Relaxed structures: WAs

Biaxial strain was applied to WAs in the (001) plane. Positive strain is tensile. The atoms and the rest of the lattice relaxed, so that the only stress is the imposed one.

WAs (Pnma), +1% biaxial strain in the (001) plane, relaxed in r2SCAN:
{"group": "Pnma", "cell": {"a": 6.169, "b": 3.429, "c": 6.243}, "sites": [["As", "4c", 0.1878, 0.25, 0.4289], ["W", "4c", 0.0179, 0.25, 0.8234]]}

WAs (Pnma), +1% biaxial strain in the (001) plane, relaxed in PBEsol:
{"group": "Pnma", "cell": {"a": 6.093, "b": 3.39, "c": 6.263}, "sites": [["As", "4c", 0.1854, 0.25, 0.4306], ["W", "4c", 0.0169, 0.25, 0.8209]]}

WAs (Pnma), +1% biaxial strain in the (001) plane, relaxed in HSE06:
{"group": "Pnma", "cell": {"a": 6.121, "b": 3.397, "c": 6.247}, "sites": [["As", "4c", 0.1854, 0.25, 0.4302], ["W", "4c", 0.0175, 0.25, 0.8225]]}

WAs (Pnma), +2% biaxial strain in the (001) plane, relaxed in r2SCAN:
{"group": "Pnma", "cell": {"a": 6.231, "b": 3.463, "c": 6.192}, "sites": [["As", "4c", 0.1891, 0.25, 0.4283], ["W", "4c", 0.0187, 0.25, 0.8252]]}

WAs (Pnma), +2% biaxial strain in the (001) plane, relaxed in PBEsol:
{"group": "Pnma", "cell": {"a": 6.154, "b": 3.423, "c": 6.209}, "sites": [["As", "4c", 0.1864, 0.25, 0.4296], ["W", "4c", 0.018, 0.25, 0.8225]]}

WAs (Pnma), +2% biaxial strain in the (001) plane, relaxed in HSE06:
{"group": "Pnma", "cell": {"a": 6.182, "b": 3.43, "c": 6.198}, "sites": [["As", "4c", 0.1867, 0.25, 0.4295], ["W", "4c", 0.0185, 0.25, 0.8242]]}

WAs (Pnma), +3% biaxial strain in the (001) plane, relaxed in r2SCAN:
{"group": "Pnma", "cell": {"a": 6.292, "b": 3.497, "c": 6.14}, "sites": [["As", "4c", 0.1904, 0.25, 0.4279], ["W", "4c", 0.0196, 0.25, 0.8276]]}

WAs (Pnma), +3% biaxial strain in the (001) plane, relaxed in PBEsol:
{"group": "Pnma", "cell": {"a": 6.214, "b": 3.457, "c": 6.155}, "sites": [["As", "4c", 0.1877, 0.25, 0.4288], ["W", "4c", 0.0188, 0.25, 0.8242]]}

WAs (Pnma), +3% biaxial strain in the (001) plane, relaxed in HSE06:
{"group": "Pnma", "cell": {"a": 6.242, "b": 3.464, "c": 6.15}, "sites": [["As", "4c", 0.1881, 0.25, 0.429], ["W", "4c", 0.0193, 0.25, 0.8262]]}

WAs (Pnma), +3% biaxial strain in the (001) plane, other dimensions held, relaxed in r2SCAN:
{"group": "Pnma", "cell": {"a": 6.292, "b": 3.497, "c": 6.294}, "sites": [["As", "4c", 0.1908, 0.25, 0.4286], ["W", "4c", 0.0194, 0.25, 0.8282]]}

WAs (Pnma), +3% biaxial strain in the (001) plane, other dimensions held, relaxed in PBEsol:
{"group": "Pnma", "cell": {"a": 6.214, "b": 3.457, "c": 6.319}, "sites": [["As", "4c", 0.1881, 0.25, 0.4297], ["W", "4c", 0.018, 0.25, 0.8241]]}

WAs (Pnma), +3% biaxial strain in the (001) plane, other dimensions held, relaxed in HSE06:
{"group": "Pnma", "cell": {"a": 6.242, "b": 3.464, "c": 6.298}, "sites": [["As", "4c", 0.1883, 0.25, 0.4296], ["W", "4c", 0.0188, 0.25, 0.8265]]}
